Relaxed structures: ZrNb2VN4

The amount of Sb in ZrNb2VN4 was varied, by putting it in place of one Nb atom (site 1 of 2) in cells of 32 and 16 atoms. In each cell the atoms and the lattice relaxed.

ZrNb2VN4 (Pmm2), relaxed in PBEsol:
{"group": "Pmm2", "cell": {"a": 2.96, "b": 5.409, "c": 5.139}, "sites": [["N", "2g", 0, 0.2387, 0.9991], ["N", "2h", 0.5, 0.2386, 0.5007], ["Nb", "1b", 0, 0.5, 0.3356], ["Nb", "1c", 0.5, 0, 0.1694], ["V", "1a", 0, 0, 0.6638], ["Zr", "1d", 0.5, 0.5, 0.8318]]}

ZrNb2VN4 (Pmm2), relaxed in HSE06:
{"group": "Pmm2", "cell": {"a": 2.961, "b": 5.43, "c": 5.134}, "sites": [["N", "2g", 0, 0.2384, 0.0012], ["N", "2h", 0.5, 0.2385, 0.4993], ["Nb", "1b", 0, 0.5, 0.3365], ["Nb", "1c", 0.5, 0, 0.1705], ["V", "1a", 0, 0, 0.6603], ["Zr", "1d", 0.5, 0.5, 0.8317]]}

Sb substituting for Nb (site 1 of 2) in ZrNb2VN4 (Pmm2), 12.5% Sb, relaxed in r2SCAN:
{"group": "Fmm2", "cell": {"a": 11.088, "b": 11.944, "c": 10.335}, "sites": [["N", "8d", 0.1282, 0, 0.2516], ["N", "8d", 0.1412, 0, 0.7608], ["N", "16e", 0.1279, 0.1248, 0.0009], ["N", "16e", 0.1301, 0.2487, 0.7487], ["N", "16e", 0.1421, 0.1347, 0.4944], ["Nb", "4a", 0, 0, 0.0836], ["Nb", "8c", 0, 0.25, 0.0819], ["Nb", "16e", 0.2469, 0.1256, 0.1657], ["Sb", "4a", 0, 0, 0.5805], ["V", "8b", 0.25, 0.25, 0.4158], ["V", "8d", 0.2495, 0, 0.4187], ["Zr", "8c", 0, 0.123, 0.833], ["Zr", "8c", 0, 0.1263, 0.3369]]}

Sb substituting for Nb (site 1 of 2) in ZrNb2VN4 (Pmm2), 12.5% Sb, relaxed in PBEsol:
{"group": "Fmm2", "cell": {"a": 10.967, "b": 11.886, "c": 10.284}, "sites": [["N", "8d", 0.1284, 0, 0.2518], ["N", "8d", 0.1411, 0, 0.7617], ["N", "16e", 0.1283, 0.1246, 0.0006], ["N", "16e", 0.1301, 0.2488, 0.7489], ["N", "16e", 0.1415, 0.1352, 0.494], ["Nb", "4a", 0, 0, 0.0839], ["Nb", "8c", 0, 0.2498, 0.0823], ["Nb", "16e", 0.2472, 0.1256, 0.166], ["Sb", "4a", 0, 0, 0.5805], ["V", "8b", 0.25, 0.25, 0.4146], ["V", "8d", 0.2488, 0, 0.4186], ["Zr", "8c", 0, 0.1231, 0.8331], ["Zr", "8c", 0, 0.1262, 0.3365]]}

Sb substituting for Nb (site 1 of 2) in ZrNb2VN4 (Pmm2), 12.5% Sb, relaxed in HSE06:
{"group": "Fmm2", "cell": {"a": 11.001, "b": 11.879, "c": 10.271}, "sites": [["N", "8d", 0.1282, 0, 0.251], ["N", "8d", 0.1406, 0, 0.7594], ["N", "16e", 0.1279, 0.1249, 0.0009], ["N", "16e", 0.13, 0.2488, 0.7485], ["N", "16e", 0.1422, 0.135, 0.4947], ["Nb", "4a", 0, 0, 0.0833], ["Nb", "8c", 0, 0.2495, 0.582], ["Nb", "16e", 0.2468, 0.1258, 0.1654], ["Sb", "4a", 0, 0, 0.5826], ["V", "8b", 0.25, 0.25, 0.4164], ["V", "8d", 0.2494, 0, 0.4187], ["Zr", "8c", 0, 0.1232, 0.8332], ["Zr", "8c", 0, 0.1263, 0.3373]]}

Sb substituting for Nb (site 1 of 2) in ZrNb2VN4 (Pmm2), 25% Sb, relaxed in r2SCAN:
{"group": "Fmm2", "cell": {"a": 6.01, "b": 11.193, "c": 10.351}, "sites": [["N", "8c", 0, 0.1288, 0.7493], ["N", "8c", 0, 0.1398, 0.2606], ["N", "16e", 0.2316, 0.1382, 0.4961], ["Nb", "4a", 0, 0, 0.5803], ["Nb", "8b", 0.25, 0.25, 0.1671], ["Sb", "4a", 0, 0, 0.0772], ["V", "8c", 0, 0.2482, 0.9184], ["Zr", "8d", 0.2483, 0, 0.3335]]}

Sb substituting for Nb (site 1 of 2) in ZrNb2VN4 (Pmm2), 25% Sb, relaxed in PBEsol:
{"group": "Fmm2", "cell": {"a": 5.983, "b": 11.071, "c": 10.302}, "sites": [["N", "8c", 0, 0.129, 0.7495], ["N", "8c", 0, 0.1396, 0.2607], ["N", "16e", 0.2298, 0.1384, 0.4954], ["Nb", "4a", 0, 0, 0.5815], ["Nb", "8b", 0.25, 0.25, 0.167], ["Sb", "4a", 0, 0, 0.0796], ["V", "8c", 0, 0.2463, 0.9173], ["Zr", "8d", 0.2483, 0, 0.3341]]}

Sb substituting for Nb (site 1 of 2) in ZrNb2VN4 (Pmm2), 25% Sb, relaxed in HSE06:
{"group": "Fmm2", "cell": {"a": 5.983, "b": 11.097, "c": 10.294}, "sites": [["N", "8c", 0, 0.1286, 0.7487], ["N", "8c", 0, 0.1403, 0.2618], ["N", "16e", 0.2318, 0.1376, 0.4969], ["Nb", "4a", 0, 0, 0.579], ["Nb", "8b", 0.25, 0.25, 0.1677], ["Sb", "4a", 0, 0, 0.0734], ["V", "8c", 0, 0.2491, 0.919], ["Zr", "8d", 0.2485, 0, 0.3328]]}
